Relaxed structures: PdAs2

In PdAs2, one Pd atom in 18 was replaced by Pt or Au. All runs used one cell of 54 atoms, in which the atoms and the lattice relaxed.

Pt substituting for Pd in PdAs2 (C2/c), 1 in 18, relaxed in LDA:
{"group": "P-1", "cell": {"a": 10.599, "b": 10.649, "c": 11.361, "alpha": 78.2, "beta": 65.81, "gamma": 60.19}, "sites": [["As", "2i", 0.0498, 0.5913, 0.1447], ["As", "2i", 0.0507, 0.9247, 0.8102], ["As", "2i", 0.0507, 0.2579, 0.4771], ["As", "2i", 0.1417, 0.0755, 0.9773], ["As", "2i", 0.1418, 0.7421, 0.3105], ["As", "2i", 0.143, 0.4086, 0.6428], ["As", "2i", 0.191, 0.9247, 0.3566], ["As", "2i", 0.1917, 0.5914, 0.6894], ["As", "2i", 0.193, 0.2576, 0.0215], ["As", "2i", 0.2825, 0.4087, 0.1898], ["As", "2i", 0.2825, 0.7421, 0.8565], ["As", "2i", 0.2826, 0.0754, 0.5229], ["As", "2i", 0.3832, 0.9248, 0.1442], ["As", "2i", 0.3841, 0.5912, 0.4769], ["As", "2i", 0.3858, 0.2576, 0.809], ["As", "2i", 0.475, 0.0756, 0.3104], ["As", "2i", 0.475, 0.4088, 0.9772], ["As", "2i", 0.4752, 0.7419, 0.644], ["Pd", "1g", 0, 0.5, 0.5], ["Pd", "2i", 0.0005, 0.8334, 0.6662], ["Pd", "2i", 0.0005, 0.8332, 0.1662], ["Pd", "2i", 0.3325, 0.5002, 0.8339], ["Pd", "2i", 0.3326, 0.1669, 0.167], ["Pd", "2i", 0.3333, 0.5001, 0.3332], ["Pd", "2i", 0.3334, 0.8334, 0], ["Pd", "2i", 0.3336, 0.8332, 0.4999], ["Pd", "2i", 0.3344, 0.1666, 0.6658], ["Pt", "1c", 0, 0.5, 0]]}

Au substituting for Pd in PdAs2 (C2/c), 1 in 18, relaxed in LDA:
{"group": "P-1", "cell": {"a": 10.569, "b": 10.667, "c": 11.414, "alpha": 78.15, "beta": 65.56, "gamma": 60.31}, "sites": [["As", "2i", 0.0507, 0.5922, 0.1497], ["As", "2i", 0.0515, 0.9238, 0.8093], ["As", "2i", 0.0516, 0.2579, 0.4764], ["As", "2i", 0.1414, 0.0739, 0.9767], ["As", "2i", 0.1419, 0.7427, 0.3108], ["As", "2i", 0.1458, 0.4089, 0.64], ["As", "2i", 0.19, 0.9251, 0.3579], ["As", "2i", 0.1923, 0.5921, 0.6884], ["As", "2i", 0.1992, 0.2513, 0.0196], ["As", "2i", 0.282, 0.0752, 0.5236], ["As", "2i", 0.283, 0.742, 0.8564], ["As", "2i", 0.2847, 0.4069, 0.1898], ["As", "2i", 0.3831, 0.9242, 0.1447], ["As", "2i", 0.3853, 0.5915, 0.4757], ["As", "2i", 0.3882, 0.2579, 0.8059], ["As", "2i", 0.4754, 0.075, 0.3107], ["As", "2i", 0.4759, 0.409, 0.9759], ["As", "2i", 0.476, 0.7419, 0.6432], ["Au", "1c", 0, 0.5, 0], ["Pd", "1g", 0, 0.5, 0.5], ["Pd", "2i", 0.0001, 0.8345, 0.1669], ["Pd", "2i", 0.0002, 0.8332, 0.6661], ["Pd", "2i", 0.3331, 0.1659, 0.1678], ["Pd", "2i", 0.3332, 0.5003, 0.3333], ["Pd", "2i", 0.3336, 0.833, 0.0003], ["Pd", "2i", 0.3336, 0.8333, 0.5001], ["Pd", "2i", 0.3344, 0.1668, 0.6653], ["Pd", "2i", 0.3366, 0.4998, 0.8303]]}
